Relaxed structures: MgTe

In MgTe, a fraction x of the Mg atoms was replaced by Hg. Every composition used one cell of 8 atoms with 4 of these sites, and the atoms and the lattice relaxed.

Mg3HgTe4 (P-43m), relaxed in PBEsol (GPAW):
{"group": "P-43m", "cell": {"a": 6.453}, "sites": [["Hg", "1a", 0, 0, 0], ["Mg", "3c", 0, 0.5, 0.5], ["Te", "4e", 0.2529, 0.2529, 0.2529]]}

MgHgTe2 (P-4m2), relaxed in PBEsol (GPAW):
{"group": "P-4m2", "cell": {"a": 4.596, "c": 6.416}, "sites": [["Hg", "1a", 0, 0, 0], ["Mg", "1c", 0.5, 0.5, 0.5], ["Te", "2g", 0, 0.5, 0.745]]}
